Relaxed structures: InAlB2P4

Hydrostatic pressure was applied to InAlB2P4. The atoms and the lattice relaxed at each pressure.

InAlB2P4 (Pmm2), relaxed in HSE06 (our DFT code):
{"group": "Pmm2", "cell": {"a": 3.526, "b": 7.059, "c": 5.373}, "sites": [["Al", "1a", 0, 0, 0.0014], ["B", "2h", 0.5, 0.2452, 0.4997], ["In", "1b", 0, 0.5, 0.0001], ["P", "1c", 0.5, 0, 0.7156], ["P", "1d", 0.5, 0.5, 0.6816], ["P", "2g", 0, 0.2369, 0.3009]]}

InAlB2P4 (Pmm2), relaxed in LDA (our DFT code):
{"group": "Pmm2", "cell": {"a": 3.489, "b": 6.98, "c": 5.332}, "sites": [["Al", "1a", 0, 0, 0.0008], ["B", "2h", 0.5, 0.2456, 0.4998], ["In", "1b", 0, 0.5, 0.0003], ["P", "1c", 0.5, 0, 0.7138], ["P", "1d", 0.5, 0.5, 0.681], ["P", "2g", 0, 0.2369, 0.3022]]}

InAlB2P4 (Pmm2), at 2.5 GPa, relaxed in HSE06 (our DFT code):
{"group": "Pmm2", "cell": {"a": 3.497, "b": 7.001, "c": 5.345}, "sites": [["Al", "1a", 0, 0, 0.0012], ["B", "2h", 0.5, 0.2451, 0.4998], ["In", "1b", 0, 0.5, 0.0002], ["P", "1c", 0.5, 0, 0.7152], ["P", "1d", 0.5, 0.5, 0.681], ["P", "2g", 0, 0.2367, 0.3014]]}

InAlB2P4 (Pmm2), at 2.5 GPa, relaxed in PBEsol (VASP):
{"group": "Pmm2", "cell": {"a": 3.483, "b": 6.97, "c": 5.344}, "sites": [["Al", "1a", 0, 0, 0.0006], ["B", "2h", 0.5, 0.2454, 0.4998], ["In", "1b", 0, 0.5, 0.0006], ["P", "1c", 0.5, 0, 0.7135], ["P", "1d", 0.5, 0.5, 0.6801], ["P", "2g", 0, 0.2365, 0.3028]]}

InAlB2P4 (Pmm2), at 2.5 GPa, relaxed in r2SCAN (our DFT code):
{"group": "Pmm2", "cell": {"a": 3.506, "b": 7.021, "c": 5.354}, "sites": [["Al", "1a", 0, 0, 0.0012], ["B", "2h", 0.5, 0.2453, 0.4997], ["In", "1b", 0, 0.5, 0.0003], ["P", "1c", 0.5, 0, 0.7165], ["P", "1d", 0.5, 0.5, 0.6813], ["P", "2g", 0, 0.2364, 0.3006]]}

InAlB2P4 (Pmm2), at 2.5 GPa, relaxed in LDA (our DFT code):
{"group": "Pmm2", "cell": {"a": 3.461, "b": 6.923, "c": 5.305}, "sites": [["Al", "1a", 0, 0, 0.0006], ["B", "2h", 0.5, 0.2455, 0.4998], ["In", "1b", 0, 0.5, 0.0005], ["P", "1c", 0.5, 0, 0.7134], ["P", "1d", 0.5, 0.5, 0.6804], ["P", "2g", 0, 0.2366, 0.3027]]}

InAlB2P4 (Pmm2), at 5 GPa, relaxed in HSE06 (our DFT code):
{"group": "Pmm2", "cell": {"a": 3.47, "b": 6.948, "c": 5.32}, "sites": [["Al", "1a", 0, 0, 0.0011], ["B", "2h", 0.5, 0.245, 0.4998], ["In", "1b", 0, 0.5, 0.0004], ["P", "1c", 0.5, 0, 0.7149], ["P", "1d", 0.5, 0.5, 0.6804], ["P", "2g", 0, 0.2365, 0.3019]]}

InAlB2P4 (Pmm2), at 5 GPa, relaxed in PBEsol (VASP):
{"group": "Pmm2", "cell": {"a": 3.456, "b": 6.916, "c": 5.319}, "sites": [["Al", "1a", 0, 0, 0.0005], ["B", "2h", 0.5, 0.2453, 0.4998], ["In", "1b", 0, 0.5, 0.0008], ["P", "1c", 0.5, 0, 0.7131], ["P", "1d", 0.5, 0.5, 0.6795], ["P", "2g", 0, 0.2363, 0.3032]]}

InAlB2P4 (Pmm2), at 5 GPa, relaxed in r2SCAN (our DFT code):
{"group": "Pmm2", "cell": {"a": 3.479, "b": 6.967, "c": 5.327}, "sites": [["Al", "1a", 0, 0, 0.001], ["B", "2h", 0.5, 0.2452, 0.4997], ["In", "1b", 0, 0.5, 0.0004], ["P", "1c", 0.5, 0, 0.716], ["P", "1d", 0.5, 0.5, 0.6807], ["P", "2g", 0, 0.2363, 0.3011]]}

InAlB2P4 (Pmm2), at 5 GPa, relaxed in LDA (our DFT code):
{"group": "Pmm2", "cell": {"a": 3.435, "b": 6.87, "c": 5.281}, "sites": [["Al", "1a", 0, 0, 0.0005], ["B", "2h", 0.5, 0.2454, 0.4998], ["In", "1b", 0, 0.5, 0.0006], ["P", "1c", 0.5, 0, 0.7131], ["P", "1d", 0.5, 0.5, 0.6798], ["P", "2g", 0, 0.2364, 0.3032]]}

InAlB2P4 (Pmm2), at 7.5 GPa, relaxed in HSE06 (our DFT code):
{"group": "Pmm2", "cell": {"a": 3.445, "b": 6.899, "c": 5.297}, "sites": [["Al", "1a", 0, 0, 0.0009], ["B", "2h", 0.5, 0.2449, 0.4998], ["In", "1b", 0, 0.5, 0.0005], ["P", "1c", 0.5, 0, 0.7145], ["P", "1d", 0.5, 0.5, 0.6799], ["P", "2g", 0, 0.2363, 0.3023]]}

InAlB2P4 (Pmm2), at 7.5 GPa, relaxed in PBEsol (VASP):
{"group": "Pmm2", "cell": {"a": 3.43, "b": 6.865, "c": 5.296}, "sites": [["Al", "1a", 0, 0, 0.0003], ["B", "2h", 0.5, 0.2452, 0.4998], ["In", "1b", 0, 0.5, 0.0009], ["P", "1c", 0.5, 0, 0.7128], ["P", "1d", 0.5, 0.5, 0.679], ["P", "2g", 0, 0.2361, 0.3036]]}

InAlB2P4 (Pmm2), at 7.5 GPa, relaxed in r2SCAN (our DFT code):
{"group": "Pmm2", "cell": {"a": 3.454, "b": 6.916, "c": 5.304}, "sites": [["Al", "1a", 0, 0, 0.0009], ["B", "2h", 0.5, 0.245, 0.4998], ["In", "1b", 0, 0.5, 0.0005], ["P", "1c", 0.5, 0, 0.7156], ["P", "1d", 0.5, 0.5, 0.6802], ["P", "2g", 0, 0.2361, 0.3016]]}

InAlB2P4 (Pmm2), at 7.5 GPa, relaxed in LDA (our DFT code):
{"group": "Pmm2", "cell": {"a": 3.41, "b": 6.821, "c": 5.26}, "sites": [["Al", "1a", 0, 0, 0.0003], ["B", "2h", 0.5, 0.2453, 0.4998], ["In", "1b", 0, 0.5, 0.0008], ["P", "1c", 0.5, 0, 0.7128], ["P", "1d", 0.5, 0.5, 0.6793], ["P", "2g", 0, 0.2362, 0.3036]]}

InAlB2P4 (Pmm2), at 10 GPa, relaxed in HSE06 (our DFT code):
{"group": "Pmm2", "cell": {"a": 3.422, "b": 6.853, "c": 5.276}, "sites": [["Al", "1a", 0, 0, 0.0008], ["B", "2h", 0.5, 0.2448, 0.4998], ["In", "1b", 0, 0.5, 0.0006], ["P", "1c", 0.5, 0, 0.7142], ["P", "1d", 0.5, 0.5, 0.6794], ["P", "2g", 0, 0.2361, 0.3027]]}

InAlB2P4 (Pmm2), at 10 GPa, relaxed in PBEsol (VASP):
{"group": "Pmm2", "cell": {"a": 3.403, "b": 6.817, "c": 5.278}, "sites": [["Al", "1a", 0, 0, 0.0002], ["B", "2h", 0.5, 0.2451, 0.4999], ["In", "1b", 0, 0.5, 0.0013], ["P", "1c", 0.5, 0, 0.7124], ["P", "1d", 0.5, 0.5, 0.6783], ["P", "2g", 0, 0.2358, 0.304]]}

InAlB2P4 (Pmm2), at 10 GPa, relaxed in r2SCAN (our DFT code):
{"group": "Pmm2", "cell": {"a": 3.431, "b": 6.868, "c": 5.282}, "sites": [["Al", "1a", 0, 0, 0.0008], ["B", "2h", 0.5, 0.2449, 0.4998], ["In", "1b", 0, 0.5, 0.0006], ["P", "1c", 0.5, 0, 0.7153], ["P", "1d", 0.5, 0.5, 0.6797], ["P", "2g", 0, 0.2359, 0.3021]]}

InAlB2P4 (Pmm2), at 10 GPa, relaxed in LDA (our DFT code):
{"group": "Pmm2", "cell": {"a": 3.371, "b": 6.776, "c": 5.254}, "sites": [["Al", "1a", 0, 0, 0.0004], ["B", "2h", 0.5, 0.2451, 0.5], ["In", "1b", 0, 0.5, 0.0023], ["P", "1c", 0.5, 0, 0.7122], ["P", "1d", 0.5, 0.5, 0.6778], ["P", "2g", 0, 0.2358, 0.3037]]}
